Relaxed structures: SrPbTi2O6

In SrPbTi2O6, every Ti atom was replaced by Zr, Sn or Hf. Each began in the structure of SrPbTi2O6, and the atoms and the lattice relaxed within its symmetry.

SrPbZr2O6 (I-42m), held on the lattice of SrPbTi2O6, relaxed in PBEsol (VASP):
{"group": "I-42m", "cell": {"a": 5.518, "c": 7.84}, "sites": [["O", "4c", 0, 0.5, 0], ["O", "8i", 0.1841, 0.1841, 0.7542], ["Pb", "2b", 0, 0, 0.5], ["Sr", "2a", 0, 0, 0], ["Zr", "4d", 0, 0.5, 0.25]]}
